Na2CdZn3AlGaO8 (P1)

Na2CdZn3AlGaO8 was modelled from Ag2CdZn3Ga2S8 (P1) by replacing 50% of the Ga by Al in an ordered pattern, then replacing Ag by Na, then replacing S by O.

Our DFT code relaxed the cell in PBEsol, with our DFT code's soft PAW datasets, plane waves to 420 eV, Gaussian smearing of 0.02 eV. A copy was also relaxed with the hybrid HSE06 (our DFT code) and the machine-learned potential MACE-MPA-0.

Computing times, on virtual CPUs of a shared AMD EPYC server
Method | k-points | One run
PBEsol (our DFT code) | 5×5×4 | 90 s on 1 CPU
r2SCAN (our DFT code) | 5×5×4 | 77 s on 1 CPU
DD-r2SCANH (VASP) | 3×3×2 | not given
HSE06 (our DFT code) | 3×3×3 | 2.4 min on 1 CPU
HSE06 (VASP) | 3×3×2 | not given
MACE-MPA-0 | n/a | under 1 s on 1 CPU
One run is the wall time to compute the 16-atom cell from scratch, at fixed geometry with those k-points, plus any analysis of its bands, orbitals and charges, which differs between methods. One run of DD-r2SCANH (VASP) leaves out the run for its permittivity. Semilocal runs correct the energies, forces and stresses of HSE06 (our DFT code) for a coarse k-mesh, and a single run's time leaves them out.

The HSE06 k-mesh is coarse, which can put its gap about 0.05 eV off.

Property | PBEsol | HSE06 | MACE-MPA-0
Band gap (eV) | 1.74 | 3.50 | n/a
Formation energy (eV/atom) | −1.785 | −1.843 | −1.900
Volume per atom (Å³) | 12.67 | 12.77 | 13.25
Mean static permittivity | 7.9 | n/a | n/a
Bulk modulus (GPa) | 109 | n/a | 98
Harmonic-mean electron mass (m_e) | 0.260 | 0.317 | n/a

In PBEsol the gap is direct; the valence edge is mainly O p. The hybrid DD-r2SCANH in the program VASP disagrees on the band gap, giving 4.59 eV.

At 0 K, PBEsol finds no imaginary vibration at the zone centre.

The crystal is triclinic (P1). Its primitive cell in POSCAR format:
Na2CdZn3AlGaO8
1.0
5.2983 0.0156 0.0023
0.0093 5.5577 0.0037
0.0006 -0.0186 6.8833
O Zn Al Ga Na Cd
8 3 1 1 2 1
Direct
0.3433 0.9377 0.5035
0.3628 0.5022 0.7981
0.4032 0.4985 0.2137
0.4204 0.0312 0.9998
0.8306 0.3685 0.9826
0.8582 0.8602 0.2806
0.8573 0.8185 0.7178
0.9206 0.3041 0.5231
0.4902 0.8434 0.2461
0.4893 0.8327 0.7577
0.9969 0.4941 0.7543
0.4984 0.3464 0.9982
0.9932 0.9789 0.5078
0.9852 0.9923 0.9929
0.4831 0.336 0.51
0.991 0.4893 0.2527